Relaxed structures from a DFT study of B on In's site in ZnInGaO4 (R3m)

They can include metastable forms and reference structures, such as a clean host or a free molecule. Learned potentials proposed many of the starting structures, and made any amorphous part.

A periodic cell (BGa9In8O36Zn9, charge +3, net moment 1 μB), relaxed in HSE06:
63
Lattice="-4.966 -8.6013 0 4.966 -8.6013 0 -1.6553 -4.7785 8.5883" pbc="T T T"
Zn -1.71 -8.555 0.017
Zn 0.041 -11.448 0.118
O 0.024 -15.195 0.243
Zn 3.338 -11.447 0.173
O -1.651 -12.401 0.537
O -0.003 -9.499 0.547
O 1.685 -6.686 0.535
O 1.677 -12.435 0.585
O -3.344 -9.552 0.558
O 3.305 -9.493 0.565
O -1.722 -6.629 0.57
O 0.054 -3.831 0.596
Ga 0.002 -15.213 2.084
O -0.009 -17.025 2.455
Ga -1.654 -12.394 2.506
Ga 1.649 -12.423 2.545
O 0.005 -11.448 2.473
O 3.321 -11.427 2.506
Ga -3.386 -9.493 2.51
Ga -0.019 -9.53 2.511
Ga 3.368 -9.497 2.514
Ga -1.7 -6.682 2.533
Ga 1.695 -6.687 2.508
O 0.01 -5.777 2.543
Ga 0.028 -3.829 2.543
O -1.566 -14.348 2.582
O -3.296 -11.394 2.626
O -1.721 -8.604 2.582
O 1.539 -14.367 2.669
O 1.696 -8.607 2.663
O -0.046 -9.548 4.444
O -1.317 -18.142 4.52
O -3.219 -15.262 4.507
O -4.97 -12.45 4.476
O -1.649 -12.413 4.465
O 1.646 -12.419 4.473
O -1.713 -6.7 4.496
O -3.719 -9.41 4.585
B -0.059 -17.873 5.296
In 1.687 -8.612 5.374
In 3.3 -11.502 5.509
In -3.324 -11.448 5.457
In -0.015 -11.438 5.491
In -1.67 -8.605 5.522
In 0.002 -5.753 5.525
In 1.721 -14.291 5.569
In -1.759 -14.214 5.61
O -0.154 -16.47 5.811
O -5.003 -10.308 6.381
O -1.408 -16.225 6.49
O 0 -13.465 6.49
O 1.665 -10.452 6.465
O 0.066 -7.659 6.543
O -3.366 -13.307 6.625
O -1.707 -10.498 6.551
O -1.624 -4.757 6.571
O -3.074 -7.483 6.779
Zn -4.903 -10.395 8.367
Zn 1.591 -10.432 8.426
Zn 0.008 -13.369 8.535
Zn 0.001 -7.621 8.524
Zn -1.654 -4.791 8.515
Zn -1.67 -10.509 8.581

A periodic cell (BGa9In8O36Zn9, charge +1, net moment 1 μB), relaxed in HSE06:
63
Lattice="-4.966 -8.6013 0 4.966 -8.6013 0 -1.6553 -4.7785 8.5883" pbc="T T T"
Zn 3.292 -5.744 0.011
Zn -1.681 -2.912 0.002
Zn 1.621 -2.873 0.004
Zn 1.66 -14.318 0.08
Zn 0.006 -11.476 0.06
O 3.317 -9.579 0.435
O 0.008 -15.284 0.541
O -1.658 -12.416 0.508
O 0.006 -9.571 0.523
O -1.651 -6.68 0.527
O -0.042 -3.842 0.546
O 1.647 -12.42 0.614
O -3.291 -9.558 0.556
O 1.623 -6.693 0.553
Ga 3.343 -9.543 2.353
O -0.009 -17.21 2.475
Ga 0.001 -15.291 2.546
O -1.697 -14.339 2.465
O 1.696 -14.333 2.481
Ga -1.672 -12.43 2.502
O -3.338 -11.514 2.454
O -0.012 -11.466 2.484
O 3.32 -11.437 2.504
Ga -3.294 -9.561 2.527
Ga 0.015 -9.558 2.518
O -1.607 -8.57 2.474
O 1.689 -8.614 2.472
Ga -1.65 -6.689 2.528
Ga 1.651 -6.704 2.525
Ga -0.014 -3.821 2.534
Ga 1.655 -12.416 2.564
O 0 -5.733 2.609
O -0.012 -15.117 4.397
O -1.652 -12.421 4.443
O -3.157 -9.659 4.379
O 3.165 -9.63 4.377
O -3.266 -15.351 4.547
O 1.677 -12.391 4.485
O 0.058 -9.553 4.47
O -4.993 -12.356 4.551
O -1.714 -6.72 4.551
In 1.578 -14.358 5.496
In -1.607 -14.331 5.464
In -0.011 -11.465 5.515
In -3.286 -11.419 5.471
In -1.703 -8.658 5.458
In 3.307 -11.468 5.608
In 1.642 -8.6 5.619
In -0.007 -5.738 5.555
B -0.042 -17.226 6.533
O -0.058 -18.646 6.587
O -1.282 -16.533 6.581
O 1.175 -16.529 6.617
O -3.298 -13.367 6.559
O -0.009 -13.365 6.582
O -1.657 -10.505 6.581
O 1.671 -10.503 6.608
O -0.053 -7.663 6.601
O -1.688 -4.793 6.589
Zn -0.026 -13.366 8.536
Zn -1.662 -10.514 8.545
Zn -6.583 -13.37 8.568
Zn -3.298 -13.376 8.553

A periodic cell (BGa9In8O36Zn9, charge +3, net moment 1 μB), relaxed in DD-RSH-CAM:
63
Lattice="-4.966 -8.6013 0 4.966 -8.6013 0 -1.6553 -4.7785 8.5883" pbc="T T T"
Zn -1.703 -8.555 0.032
Zn -0.014 -5.723 0.002
Zn 0.04 -11.45 0.129
Zn 3.34 -11.449 0.231
O 0.022 -15.197 0.259
O -1.655 -12.405 0.545
O 1.681 -6.686 0.542
O 1.679 -12.434 0.602
O -3.34 -9.551 0.564
O 0.005 -9.498 0.565
O 3.308 -9.501 0.579
O -1.722 -6.627 0.575
O 0.049 -3.829 0.614
Ga -0.002 -15.219 2.09
O -0.008 -17.034 2.429
Ga -1.658 -12.4 2.508
Ga 1.644 -12.424 2.544
O 0 -11.451 2.468
O 3.321 -11.429 2.516
Ga -3.39 -9.497 2.51
Ga -0.012 -9.532 2.511
Ga 3.369 -9.495 2.519
Ga -1.701 -6.682 2.532
Ga 1.691 -6.687 2.509
O 0.006 -5.775 2.541
O -1.571 -14.351 2.561
O -3.299 -11.399 2.611
O -1.723 -8.603 2.587
Ga 0.03 -3.831 2.551
O 1.539 -14.37 2.654
O 1.703 -8.604 2.66
O -0.033 -9.551 4.433
O -1.321 -18.158 4.517
O -3.23 -15.262 4.504
O -4.966 -12.453 4.48
O -1.656 -12.418 4.464
O 1.647 -12.417 4.463
O -1.719 -6.697 4.498
O -3.741 -9.424 4.584
B -0.076 -17.88 5.296
In 1.691 -8.605 5.373
In 3.303 -11.495 5.49
In -3.328 -11.446 5.458
In -0.018 -11.442 5.477
In -1.645 -8.606 5.495
In 0.012 -5.745 5.527
In 1.732 -14.266 5.56
In -1.766 -14.219 5.62
O -0.177 -16.488 5.821
O 1.662 -10.451 6.448
O -5.01 -10.315 6.367
O -1.438 -16.219 6.461
O 0.005 -13.462 6.473
O -1.705 -10.486 6.523
O 0.051 -7.651 6.531
O -3.359 -13.305 6.626
O -1.622 -4.749 6.562
O -2.999 -7.448 6.808
Zn -4.914 -10.395 8.371
Zn 1.598 -10.436 8.421
Zn 0.015 -13.37 8.538
Zn 0.002 -7.624 8.534
Zn -1.649 -4.785 8.52

A periodic cell (BGa9In8O36Zn9, charge +3, atomic moments summing to 0.9 μB), relaxed in r2SCAN:
63
Lattice="-4.966 -8.6013 0 4.966 -8.6013 0 -1.6553 -4.7785 8.5883" pbc="T T T"
Zn -1.716 -8.558 0.017
Zn 0.045 -11.448 0.116
Zn -1.611 -2.846 0.135
O 0.023 -15.19 0.221
O -1.647 -12.4 0.533
O -0.007 -9.498 0.536
O 1.688 -6.69 0.533
O 1.687 -12.433 0.578
O -3.349 -9.556 0.558
O 3.303 -9.494 0.559
O -1.728 -6.629 0.568
O 0.06 -3.839 0.591
Ga 0 -15.207 2.07
O -0.015 -17.02 2.452
Ga -1.651 -12.39 2.506
Ga 1.655 -12.425 2.547
O 0.011 -11.447 2.464
O 3.324 -11.43 2.496
Ga -3.389 -9.49 2.514
Ga -0.023 -9.528 2.509
Ga 3.367 -9.503 2.51
Ga -1.702 -6.68 2.535
Ga 1.697 -6.689 2.507
O 0.013 -5.778 2.538
Ga 0.03 -3.832 2.544
O -1.567 -14.344 2.582
O -3.296 -11.393 2.627
O -1.721 -8.604 2.57
O 1.537 -14.368 2.673
O 1.693 -8.613 2.664
O -0.059 -9.55 4.443
O -1.322 -18.134 4.516
O -3.216 -15.261 4.501
O -4.97 -12.444 4.478
O -1.645 -12.408 4.46
O 1.647 -12.425 4.478
O -1.699 -6.698 4.492
O -3.712 -9.397 4.577
B -0.056 -17.864 5.289
In 1.676 -8.618 5.364
In 3.298 -11.51 5.523
In -3.322 -11.449 5.467
In -0.01 -11.437 5.503
In -1.679 -8.603 5.55
In 0.002 -5.752 5.536
In 1.717 -14.313 5.589
In -1.759 -14.209 5.609
O -0.156 -16.451 5.783
O -5.001 -10.289 6.386
O -1.417 -16.229 6.506
O -0.006 -13.46 6.508
O 1.671 -10.448 6.474
O -3.37 -13.303 6.637
O -1.708 -10.512 6.572
O 0.083 -7.66 6.557
O -1.619 -4.758 6.586
O -3.089 -7.502 6.779
Zn -4.899 -10.393 8.365
Zn 1.584 -10.429 8.425
Zn 0.006 -13.372 8.533
Zn 0.002 -7.625 8.525
Zn -1.656 -4.79 8.519
Zn -1.671 -10.519 8.582

A periodic cell (BGa9In8O36Zn9), relaxed in r2SCAN:
63
Lattice="-4.966 -8.6013 0 4.966 -8.6013 0 -1.6553 -4.7785 8.5883" pbc="T T T"
Zn 1.665 -14.322 0.046
Zn 0.011 -11.475 0.024
Zn 3.304 -11.485 0.045
Zn -4.963 -8.603 0.004
Zn 1.657 -8.59 0.002
Zn 3.301 -5.742 0.001
O 0.015 -15.279 0.529
O -1.64 -12.413 0.507
O -3.293 -9.568 0.527
O -0.002 -9.576 0.507
O 3.308 -9.578 0.528
O -1.64 -6.672 0.511
O 1.624 -6.672 0.541
O -0.008 -3.846 0.511
O 1.647 -12.42 0.6
O 0.001 -17.202 2.44
O -1.684 -14.336 2.436
O -3.326 -11.511 2.437
O -1.626 -8.566 2.438
O 1.643 -8.575 2.434
Ga 0.006 -15.296 2.533
O 1.699 -14.343 2.454
Ga -1.656 -12.428 2.507
O -0.002 -11.467 2.482
O 3.34 -11.502 2.454
Ga -3.308 -9.558 2.511
Ga 0.004 -9.553 2.507
Ga 3.319 -9.559 2.533
Ga -1.648 -6.689 2.516
Ga 1.654 -6.689 2.517
Ga 0.004 -3.829 2.517
Ga 1.663 -12.428 2.56
O -0.001 -5.733 2.602
O 0.005 -15.112 4.392
O -1.651 -12.429 4.448
O -3.168 -9.64 4.371
O 0.007 -9.558 4.447
O 3.16 -9.65 4.392
O -3.262 -15.32 4.531
O -4.969 -12.372 4.538
O 1.661 -12.428 4.476
O -1.701 -6.713 4.538
In -1.591 -14.352 5.497
In 1.592 -14.361 5.523
In 0 -11.467 5.518
In -3.294 -11.403 5.476
In 3.301 -11.399 5.522
In -1.702 -8.649 5.475
In 1.702 -8.649 5.498
In -0.001 -5.733 5.566
B -0.001 -17.201 6.534
O 0.004 -18.618 6.61
O -1.226 -16.494 6.6
O 1.228 -16.496 6.609
O -3.284 -13.359 6.574
O -0.004 -13.374 6.625
O -1.661 -10.508 6.586
O 1.649 -10.511 6.625
O -0.004 -7.678 6.574
O -1.682 -4.762 6.599
Zn -1.654 -10.514 8.53
Zn -3.3 -13.37 8.556
Zn -0.003 -7.661 8.556

A periodic cell (BGa9In8O36Zn9, charge +1, net moment 1 μB), relaxed in DD-RSH-CAM:
63
Lattice="-4.966 -8.6013 0 4.966 -8.6013 0 -1.6553 -4.7785 8.5883" pbc="T T T"
Zn 3.279 -11.515 0.013
Zn 3.292 -5.744 0.028
Zn 1.622 -2.874 0.02
Zn 1.66 -14.315 0.102
Zn 0.011 -11.477 0.08
O 3.313 -9.58 0.447
O -1.654 -12.414 0.525
O 0.007 -9.567 0.529
O -1.645 -6.676 0.533
O 0.01 -15.289 0.559
O 1.645 -12.421 0.632
O -3.292 -9.551 0.568
O 1.615 -6.693 0.558
O -0.043 -3.849 0.553
O -3.338 -11.516 2.446
Ga 3.339 -9.546 2.35
O -0.014 -17.212 2.48
Ga -0.002 -15.29 2.542
O -1.7 -14.337 2.45
O 1.702 -14.334 2.481
Ga -1.672 -12.429 2.503
O -0.011 -11.462 2.49
O 3.321 -11.439 2.494
Ga -3.297 -9.562 2.525
Ga 0.017 -9.554 2.514
O -1.607 -8.57 2.477
O 1.689 -8.614 2.464
Ga -1.647 -6.692 2.523
Ga 1.653 -6.706 2.521
Ga -0.014 -3.819 2.532
Ga 1.657 -12.415 2.566
O 0.001 -5.734 2.627
O -0.008 -15.076 4.378
O -1.647 -12.417 4.434
O -3.129 -9.672 4.364
O 3.137 -9.647 4.378
O 1.683 -12.385 4.48
O 0.063 -9.552 4.465
O -3.268 -15.356 4.552
O -4.995 -12.353 4.554
O -1.716 -6.723 4.552
In -1.609 -14.323 5.445
In -1.689 -8.658 5.442
In 1.582 -14.35 5.475
In -0.001 -11.463 5.503
In -3.28 -11.425 5.452
In 3.303 -11.474 5.62
In 1.635 -8.602 5.63
In -0.008 -5.738 5.554
B -0.055 -17.231 6.548
O -3.292 -13.365 6.547
O -0.069 -18.643 6.598
O -1.286 -16.541 6.593
O 1.153 -16.537 6.627
O -0.008 -13.369 6.562
O -1.654 -10.507 6.557
O 1.671 -10.505 6.605
O -0.044 -7.66 6.598
O -1.685 -4.792 6.585
Zn -0.021 -13.366 8.534
Zn -1.661 -10.514 8.531
Zn -6.594 -13.376 8.576
Zn -3.295 -13.371 8.56

A periodic cell (BGa9In8O36Zn9, charge +3, atomic moments summing to 0.9 μB), relaxed in r2SCAN:
63
Lattice="-4.966 -8.6013 0 4.966 -8.6013 0 -1.6553 -4.7785 8.5883" pbc="T T T"
Zn 1.609 -2.861 0.009
Zn 1.616 -14.319 0.103
Zn -0.048 -11.451 0.121
O 3.245 -9.646 0.239
O -0.013 -15.334 0.515
O -3.302 -9.553 0.55
O -1.685 -6.661 0.544
O 1.659 -6.723 0.544
O -1.731 -12.477 0.582
O 1.646 -12.424 0.587
O 0.002 -9.502 0.575
O -0.085 -3.779 0.562
Ga 3.258 -9.618 2.083
O -0.127 -17.311 2.422
Ga -0.017 -15.408 2.518
Ga -1.676 -12.447 2.523
Ga 1.62 -12.428 2.538
O -0.027 -11.458 2.465
Ga -3.353 -9.532 2.49
Ga 0.01 -9.543 2.527
Ga -1.651 -6.686 2.522
Ga 1.679 -6.719 2.523
O 0.024 -5.714 2.516
Ga -0.034 -3.784 2.526
O -1.601 -14.398 2.627
O 1.593 -14.381 2.556
O -3.333 -11.423 2.629
O 1.756 -8.664 2.616
O -1.675 -8.612 2.573
O 3.266 -11.37 2.686
O -3.314 -15.34 4.494
O 1.606 -12.458 4.462
O -4.999 -12.358 4.511
O -1.663 -12.435 4.453
O 0.048 -9.558 4.481
O -3.49 -9.3 4.512
O -1.638 -6.672 4.474
O 0.103 -15.736 4.56
B 0.629 -16.926 5.276
In -3.302 -11.42 5.443
In -1.667 -14.368 5.492
In 1.648 -14.373 5.495
In 3.246 -11.596 5.534
In -0.028 -11.474 5.511
In -1.603 -8.594 5.481
In 0.012 -5.722 5.547
In 1.587 -8.55 5.661
O -0.579 -17.745 5.754
O -3.483 -7.819 6.385
O -0.02 -13.432 6.483
O 1.73 -10.492 6.517
O -5.119 -10.316 6.51
O -3.323 -13.315 6.57
O -1.697 -10.491 6.557
O -0.069 -7.622 6.64
O -1.685 -4.832 6.578
O -1.851 -16.136 6.762
Zn -0.078 -13.361 8.428
Zn -3.397 -7.776 8.365
Zn -3.32 -13.36 8.542
Zn -1.629 -4.814 8.517
Zn -1.664 -10.498 8.577
Zn 1.658 -10.542 8.56
